Relaxed structures: Pb2Ti2P3F3

Biaxial strain was applied to Pb2Ti2P3F3 in the (001) plane. Positive strain is tensile. Indices refer to the conventional cell of the ordered crystal (Pmmm). The atoms and the rest of the lattice relaxed, so that the only stress is the imposed one.

Pb2Ti2P3F3 (Pmmm), -1.5% biaxial strain in the (001) plane, relaxed in PBEsol (VASP):
{"group": "Pmmm", "cell": {"a": 3.865, "b": 4.877, "c": 9.013}, "sites": [["F", "1e", 0, 0.5, 0], ["F", "2t", 0.5, 0.5, 0.2002], ["P", "1g", 0, 0.5, 0.5], ["P", "2q", 0, 0, 0.2344], ["Pb", "1b", 0.5, 0, 0], ["Pb", "1d", 0.5, 0, 0.5], ["Ti", "2r", 0, 0.5, 0.2368]]}

Pb2Ti2P3F3 (Pmmm), -3% biaxial strain in the (001) plane, relaxed in PBEsol (VASP):
{"group": "Pmmm", "cell": {"a": 3.806, "b": 4.803, "c": 9.115}, "sites": [["F", "1e", 0, 0.5, 0], ["F", "2t", 0.5, 0.5, 0.1972], ["P", "1g", 0, 0.5, 0.5], ["P", "2q", 0, 0, 0.2346], ["Pb", "1b", 0.5, 0, 0], ["Pb", "1d", 0.5, 0, 0.5], ["Ti", "2r", 0, 0.5, 0.2382]]}

Pb2Ti2P3F3 (Pmmm), -4.5% biaxial strain in the (001) plane, relaxed in PBEsol (VASP):
{"group": "Pmmm", "cell": {"a": 3.747, "b": 4.729, "c": 9.224}, "sites": [["F", "1e", 0, 0.5, 0], ["F", "2t", 0.5, 0.5, 0.1931], ["P", "1g", 0, 0.5, 0.5], ["P", "2q", 0, 0, 0.2351], ["Pb", "1b", 0.5, 0, 0], ["Pb", "1d", 0.5, 0, 0.5], ["Ti", "2r", 0, 0.5, 0.2401]]}

Pb2Ti2P3F3 (Pmmm), -4.5% biaxial strain in the (001) plane, other dimensions held, relaxed in PBEsol (VASP):
{"group": "Pmmm", "cell": {"a": 3.747, "b": 4.729, "c": 8.925}, "sites": [["F", "1e", 0, 0.5, 0], ["F", "2t", 0.5, 0.5, 0.1902], ["P", "1g", 0, 0.5, 0.5], ["P", "2q", 0, 0, 0.2357], ["Pb", "1b", 0.5, 0, 0], ["Pb", "1d", 0.5, 0, 0.5], ["Ti", "2r", 0, 0.5, 0.2373]]}
